Relaxed structures: NbTi2MoN4

Hydrostatic pressure was applied to NbTi2MoN4. The atoms and the lattice relaxed at each pressure.

NbTi2MoN4 (P4/mmm), at 2 GPa, relaxed in PBEsol (VASP):
{"group": "P4/mmm", "cell": {"a": 3.021, "c": 8.519}, "sites": [["Mo", "1b", 0, 0, 0.5], ["N", "1c", 0.5, 0.5, 0], ["N", "1d", 0.5, 0.5, 0.5], ["N", "2g", 0, 0, 0.2506], ["Nb", "1a", 0, 0, 0], ["Ti", "2h", 0.5, 0.5, 0.2558]]}

NbTi2MoN4 (P4/mmm), at 4 GPa, relaxed in PBEsol (VASP):
{"group": "P4/mmm", "cell": {"a": 3.015, "c": 8.502}, "sites": [["Mo", "1b", 0, 0, 0.5], ["N", "1c", 0.5, 0.5, 0], ["N", "1d", 0.5, 0.5, 0.5], ["N", "2g", 0, 0, 0.2506], ["Nb", "1a", 0, 0, 0], ["Ti", "2h", 0.5, 0.5, 0.2556]]}

NbTi2MoN4 (P4/mmm), at 6 GPa, relaxed in PBEsol (VASP):
{"group": "P4/mmm", "cell": {"a": 3.01, "c": 8.485}, "sites": [["Mo", "1b", 0, 0, 0.5], ["N", "1c", 0.5, 0.5, 0], ["N", "1d", 0.5, 0.5, 0.5], ["N", "2g", 0, 0, 0.2506], ["Nb", "1a", 0, 0, 0], ["Ti", "2h", 0.5, 0.5, 0.2555]]}

NbTi2MoN4 (P4/mmm), at 8 GPa, relaxed in PBEsol (VASP):
{"group": "P4/mmm", "cell": {"a": 3.004, "c": 8.469}, "sites": [["Mo", "1b", 0, 0, 0.5], ["N", "1c", 0.5, 0.5, 0], ["N", "1d", 0.5, 0.5, 0.5], ["N", "2g", 0, 0, 0.2506], ["Nb", "1a", 0, 0, 0], ["Ti", "2h", 0.5, 0.5, 0.2554]]}
